Relaxed structures: Ti6O

In Ti6O, every O atom was replaced by C or N. Each began in the structure of Ti6O, and the atoms and the lattice relaxed within its symmetry.

Ti6O (Cmmm), relaxed in PBEsol+U (VASP):
{"group": "Cmmm", "cell": {"a": 4.54, "b": 8.213, "c": 5.777}, "sites": [["O", "2b", 0, 0.5, 0], ["Ti", "2a", 0, 0, 0], ["Ti", "2d", 0, 0, 0.5], ["Ti", "8n", 0, 0.3271, 0.254]]}

Ti6O (Cmmm), relaxed in MS-PBEl (VASP):
{"group": "Cmmm", "cell": {"a": 4.496, "b": 8.196, "c": 5.766}, "sites": [["O", "2b", 0, 0.5, 0], ["Ti", "2a", 0, 0, 0], ["Ti", "2d", 0, 0, 0.5], ["Ti", "8n", 0, 0.3251, 0.2538]]}

Ti6O (Cmmm), relaxed in revTPSS (VASP):
{"group": "Cmmm", "cell": {"a": 4.431, "b": 8.156, "c": 5.721}, "sites": [["O", "2b", 0, 0.5, 0], ["Ti", "2a", 0, 0, 0], ["Ti", "2d", 0, 0, 0.5], ["Ti", "8n", 0, 0.3241, 0.2544]]}

Ti6O (Cmmm), relaxed in HSE06 (our DFT code):
{"group": "Cmmm", "cell": {"a": 4.474, "b": 8.115, "c": 5.72}, "sites": [["O", "2b", 0, 0.5, 0], ["Ti", "2a", 0, 0, 0], ["Ti", "2d", 0, 0, 0.5], ["Ti", "8n", 0, 0.3268, 0.2534]]}

Ti6O (Cmmm), relaxed in HSE12 (our DFT code):
{"group": "Cmmm", "cell": {"a": 4.482, "b": 8.088, "c": 5.707}, "sites": [["O", "2b", 0, 0.5, 0], ["Ti", "2a", 0, 0, 0], ["Ti", "2d", 0, 0, 0.5], ["Ti", "8n", 0, 0.3275, 0.2538]]}

Ti6O (Cmmm), relaxed in WC (SIESTA):
{"group": "Cmmm", "cell": {"a": 4.408, "b": 8.144, "c": 5.702}, "sites": [["O", "2b", 0, 0.5, 0], ["Ti", "2a", 0, 0, 0], ["Ti", "2d", 0, 0, 0.5], ["Ti", "8n", 0, 0.3242, 0.254]]}

Ti6C (Cmmm), relaxed in r2SCAN (our DFT code):
{"group": "Cmmm", "cell": {"a": 4.447, "b": 8.36, "c": 5.865}, "sites": [["C", "2b", 0, 0.5, 0], ["Ti", "2a", 0, 0, 0], ["Ti", "2d", 0, 0, 0.5], ["Ti", "8n", 0, 0.3338, 0.2554]]}

Ti6C (Cmmm), relaxed in PBEsol (our DFT code):
{"group": "Cmmm", "cell": {"a": 4.392, "b": 8.266, "c": 5.826}, "sites": [["C", "2b", 0, 0.5, 0], ["Ti", "2a", 0, 0, 0], ["Ti", "2d", 0, 0, 0.5], ["Ti", "8n", 0, 0.3331, 0.2564]]}

Ti6C (Cmmm), relaxed in PBEsol+U (VASP):
{"group": "Cmmm", "cell": {"a": 4.499, "b": 8.423, "c": 5.889}, "sites": [["C", "2b", 0, 0.5, 0], ["Ti", "2a", 0, 0, 0], ["Ti", "2d", 0, 0, 0.5], ["Ti", "8n", 0, 0.3343, 0.2558]]}

Ti6C (Cmmm), relaxed in MS-PBEl (VASP):
{"group": "Cmmm", "cell": {"a": 4.475, "b": 8.371, "c": 5.885}, "sites": [["C", "2b", 0, 0.5, 0], ["Ti", "2a", 0, 0, 0], ["Ti", "2d", 0, 0, 0.5], ["Ti", "8n", 0, 0.3336, 0.2564]]}

Ti6C (Cmmm), relaxed in revTPSS (VASP):
{"group": "Cmmm", "cell": {"a": 4.427, "b": 8.297, "c": 5.836}, "sites": [["C", "2b", 0, 0.5, 0], ["Ti", "2a", 0, 0, 0], ["Ti", "2d", 0, 0, 0.5], ["Ti", "8n", 0, 0.3324, 0.2571]]}

Ti6C (Cmmm), relaxed in HSE06 (our DFT code):
{"group": "Cmmm", "cell": {"a": 4.436, "b": 8.372, "c": 5.837}, "sites": [["C", "2b", 0, 0.5, 0], ["Ti", "2a", 0, 0, 0], ["Ti", "2d", 0, 0, 0.5], ["Ti", "8n", 0, 0.336, 0.2548]]}

Ti6C (Cmmm), relaxed in HSE12 (our DFT code):
{"group": "Cmmm", "cell": {"a": 4.434, "b": 8.369, "c": 5.819}, "sites": [["C", "2b", 0, 0.5, 0], ["Ti", "2a", 0, 0, 0], ["Ti", "2d", 0, 0, 0.5], ["Ti", "8n", 0, 0.3359, 0.2543]]}

Ti6N (Cmmm), relaxed in PBEsol (our DFT code):
{"group": "Cmmm", "cell": {"a": 4.373, "b": 8.166, "c": 5.752}, "sites": [["N", "2b", 0, 0.5, 0], ["Ti", "2a", 0, 0, 0], ["Ti", "2d", 0, 0, 0.5], ["Ti", "8n", 0, 0.3301, 0.2525]]}

Ti6N (Cmmm), relaxed in PBEsol+U (VASP):
{"group": "Cmmm", "cell": {"a": 4.495, "b": 8.302, "c": 5.822}, "sites": [["N", "2b", 0, 0.5, 0], ["Ti", "2a", 0, 0, 0], ["Ti", "2d", 0, 0, 0.5], ["Ti", "8n", 0, 0.333, 0.2536]]}

Ti6N (Cmmm), relaxed in MS-PBEl (VASP):
{"group": "Cmmm", "cell": {"a": 4.463, "b": 8.267, "c": 5.814}, "sites": [["N", "2b", 0, 0.5, 0], ["Ti", "2a", 0, 0, 0], ["Ti", "2d", 0, 0, 0.5], ["Ti", "8n", 0, 0.3316, 0.253]]}

Ti6N (Cmmm), relaxed in revTPSS (VASP):
{"group": "Cmmm", "cell": {"a": 4.412, "b": 8.207, "c": 5.766}, "sites": [["N", "2b", 0, 0.5, 0], ["Ti", "2a", 0, 0, 0], ["Ti", "2d", 0, 0, 0.5], ["Ti", "8n", 0, 0.3296, 0.2537]]}

Ti6N (Cmmm), relaxed in HSE06 (our DFT code):
{"group": "Cmmm", "cell": {"a": 4.439, "b": 8.217, "c": 5.772}, "sites": [["N", "2b", 0, 0.5, 0], ["Ti", "2a", 0, 0, 0], ["Ti", "2d", 0, 0, 0.5], ["Ti", "8n", 0, 0.3347, 0.2534]]}

Ti6N (Cmmm), relaxed in HSE12 (our DFT code):
{"group": "Cmmm", "cell": {"a": 4.44, "b": 8.198, "c": 5.76}, "sites": [["N", "2b", 0, 0.5, 0], ["Ti", "2a", 0, 0, 0], ["Ti", "2d", 0, 0, 0.5], ["Ti", "8n", 0, 0.3352, 0.2535]]}

Ti6N (Cmmm), relaxed in WC (SIESTA):
{"group": "Cmmm", "cell": {"a": 4.391, "b": 8.189, "c": 5.753}, "sites": [["N", "2b", 0, 0.5, 0], ["Ti", "2a", 0, 0, 0], ["Ti", "2d", 0, 0, 0.5], ["Ti", "8n", 0, 0.33, 0.2533]]}

Ti6C (Cmmm), held on the lattice of Ti6O, relaxed in r2SCAN (our DFT code):
{"group": "Cmmm", "cell": {"a": 4.456, "b": 8.17, "c": 5.745}, "sites": [["C", "2b", 0, 0.5, 0], ["Ti", "2a", 0, 0, 0], ["Ti", "2d", 0, 0, 0.5], ["Ti", "8n", 0, 0.3303, 0.2567]]}

Ti6C (Cmmm), held on the lattice of Ti6O, relaxed in PBEsol (our DFT code):
{"group": "Cmmm", "cell": {"a": 4.39, "b": 8.116, "c": 5.7}, "sites": [["C", "2b", 0, 0.5, 0], ["Ti", "2a", 0, 0, 0], ["Ti", "2d", 0, 0, 0.5], ["Ti", "8n", 0, 0.3293, 0.2572]]}

Ti6C (Cmmm), held on the lattice of Ti6O, relaxed in PBEsol+U (VASP):
{"group": "Cmmm", "cell": {"a": 4.54, "b": 8.212, "c": 5.777}, "sites": [["C", "2b", 0, 0.5, 0], ["Ti", "2a", 0, 0, 0], ["Ti", "2d", 0, 0, 0.5], ["Ti", "8n", 0, 0.3307, 0.257]]}

Ti6C (Cmmm), held on the lattice of Ti6O, relaxed in MS-PBEl (VASP):
{"group": "Cmmm", "cell": {"a": 4.497, "b": 8.196, "c": 5.765}, "sites": [["C", "2b", 0, 0.5, 0], ["Ti", "2a", 0, 0, 0], ["Ti", "2d", 0, 0, 0.5], ["Ti", "8n", 0, 0.3307, 0.2578]]}

Ti6C (Cmmm), held on the lattice of Ti6O, relaxed in revTPSS (VASP):
{"group": "Cmmm", "cell": {"a": 4.431, "b": 8.156, "c": 5.721}, "sites": [["C", "2b", 0, 0.5, 0], ["Ti", "2a", 0, 0, 0], ["Ti", "2d", 0, 0, 0.5], ["Ti", "8n", 0, 0.3293, 0.258]]}

Ti6C (Cmmm), held on the lattice of Ti6O, relaxed in HSE06 (our DFT code):
{"group": "Cmmm", "cell": {"a": 4.474, "b": 8.114, "c": 5.72}, "sites": [["C", "2b", 0, 0.5, 0], ["Ti", "2a", 0, 0, 0], ["Ti", "2d", 0, 0, 0.5], ["Ti", "8n", 0, 0.3316, 0.2563]]}

Ti6C (Cmmm), held on the lattice of Ti6O, relaxed in HSE12 (our DFT code):
{"group": "Cmmm", "cell": {"a": 4.482, "b": 8.087, "c": 5.708}, "sites": [["C", "2b", 0, 0.5, 0], ["Ti", "2a", 0, 0, 0], ["Ti", "2d", 0, 0, 0.5], ["Ti", "8n", 0, 0.3315, 0.2562]]}
